Relaxed structures: Zn

In pure Zn, a fraction x of the Zn atoms was replaced by Ag. Every composition used one cell of 8 atoms, and the atoms and the lattice relaxed.

Zn (P63/mmc), relaxed in vdW-DF-C09 (SIESTA):
{"group": "P6_3/mmc", "cell": {"a": 2.584, "c": 4.608}, "sites": [["Zn", "2d", "1/3", "2/3", 0.75]]}

Zn7Ag (P-6m2), relaxed in PBEsol (VASP):
{"group": "P-6m2", "cell": {"a": 5.427, "c": 4.472}, "sites": [["Ag", "1a", 0, 0, 0], ["Zn", "1f", "2/3", "1/3", 0.5], ["Zn", "3j", 0.5006, 0.0012, 0], ["Zn", "3k", 0.169, 0.3381, 0.5]]}

Zn7Ag (P-6m2), relaxed in vdW-DF-C09 (SIESTA):
{"group": "P-6m2", "cell": {"a": 5.361, "c": 4.414}, "sites": [["Ag", "1a", 0, 0, 0], ["Zn", "1f", "2/3", "1/3", 0.5], ["Zn", "3j", 0.5007, 0.0015, 0], ["Zn", "3k", 0.1694, 0.3388, 0.5]]}

Zn3Ag5 (Amm2), relaxed in PBEsol (VASP):
{"group": "Amm2", "cell": {"a": 4.585, "b": 5.678, "c": 9.587}, "sites": [["Ag", "2b", 0.5, 0, 0.6639], ["Ag", "4d", 0, 0.2447, 0.0892], ["Ag", "4e", 0.5, 0.2487, 0.4099], ["Zn", "2a", 0, 0, 0.3397], ["Zn", "2a", 0, 0, 0.8361], ["Zn", "2b", 0.5, 0, 0.1623]]}

Zn3Ag5 (Amm2), relaxed in vdW-DF-C09 (SIESTA):
{"group": "Amm2", "cell": {"a": 4.571, "b": 5.657, "c": 9.569}, "sites": [["Ag", "2b", 0.5, 0, 0.6636], ["Ag", "4d", 0, 0.2449, 0.0888], ["Ag", "4e", 0.5, 0.2491, 0.41], ["Zn", "2a", 0, 0, 0.3382], ["Zn", "2a", 0, 0, 0.8359], ["Zn", "2b", 0.5, 0, 0.1647]]}

ZnAg3 (P63/mmc), relaxed in vdW-DF-C09 (SIESTA):
{"group": "P6_3/mmc", "cell": {"a": 5.647, "c": 4.595}, "sites": [["Ag", "6h", 0.1684, 0.3367, 0.25], ["Zn", "2d", "1/3", "2/3", 0.75]]}

Ag (P63/mmc), relaxed in vdW-DF-C09 (SIESTA):
{"group": "P6_3/mmc", "cell": {"a": 2.868, "c": 4.694}, "sites": [["Ag", "2d", "1/3", "2/3", 0.75]]}
